Relaxed structures: ScVPd14

One point defect at a time was put into ScVPd14: Pd vacancy (site 1 of 5); Sc-on-Pd antisite (site 3 of 5). The perfect cell has 32 atoms. Its lattice was held, and the atoms relaxed.

A neutral Pd vacancy (site 1 of 5) in ScVPd14 (P4/mmm), 32-atom cell, spin-polarized, relaxed in r2SCAN:
{"group": "I4/mmm", "cell": {"a": 7.808, "c": 15.754}, "sites": [["Pd", "2b", 0, 0, 0.5], ["Pd", "4c", 0, 0.5, 0], ["Pd", "8f", 0.25, 0.25, 0.25], ["Pd", "8h", 0.2493, 0.2493, 0], ["Pd", "16n", 0, 0.2499, 0.1255], ["Pd", "16n", 0, 0.2544, 0.3729], ["Sc", "4e", 0, 0, 0.2505], ["V", "4d", 0, 0.5, 0.25]]}

A neutral Pd vacancy (site 1 of 5) in ScVPd14 (P4/mmm), 32-atom cell, spin-polarized, relaxed in PBEsol:
{"group": "I4/mmm", "cell": {"a": 7.75, "c": 15.559}, "sites": [["Pd", "2b", 0, 0, 0.5], ["Pd", "4c", 0, 0.5, 0], ["Pd", "8f", 0.25, 0.25, 0.25], ["Pd", "8h", 0.249, 0.249, 0], ["Pd", "16n", 0, 0.2511, 0.1259], ["Pd", "16n", 0, 0.2549, 0.3728], ["Sc", "4e", 0, 0, 0.2503], ["V", "4d", 0, 0.5, 0.25]]}

A neutral Sc-on-Pd antisite (site 3 of 5) in ScVPd14 (P4/mmm), 32-atom cell, spin-polarized, relaxed in r2SCAN:
{"group": "Fmmm", "cell": {"a": 11.043, "b": 11.043, "c": 15.754}, "sites": [["Pd", "4b", 0, 0, 0.5], ["Pd", "8e", 0.25, 0.25, 0], ["Pd", "8f", 0.25, 0.25, 0.25], ["Pd", "8g", 0.249, 0, 0], ["Pd", "8h", 0, 0.2487, 0], ["Pd", "8i", 0, 0, 0.2486], ["Pd", "32p", 0.1232, 0.1258, 0.3729], ["Pd", "32p", 0.1246, 0.1273, 0.1267], ["Sc", "4a", 0, 0, 0], ["Sc", "8d", 0.25, 0, 0.25], ["V", "8c", 0, 0.25, 0.25]]}

A neutral Sc-on-Pd antisite (site 3 of 5) in ScVPd14 (P4/mmm), 32-atom cell, spin-polarized, relaxed in PBEsol:
{"group": "Fmmm", "cell": {"a": 10.961, "b": 10.961, "c": 15.559}, "sites": [["Pd", "4b", 0, 0, 0.5], ["Pd", "8e", 0.25, 0.25, 0], ["Pd", "8f", 0.25, 0.25, 0.25], ["Pd", "8g", 0.2495, 0, 0], ["Pd", "8h", 0, 0.2491, 0], ["Pd", "8i", 0, 0, 0.2488], ["Pd", "32p", 0.123, 0.126, 0.3726], ["Pd", "32p", 0.1243, 0.1277, 0.1273], ["Sc", "4a", 0, 0, 0], ["Sc", "8d", 0.25, 0, 0.25], ["V", "8c", 0, 0.25, 0.25]]}
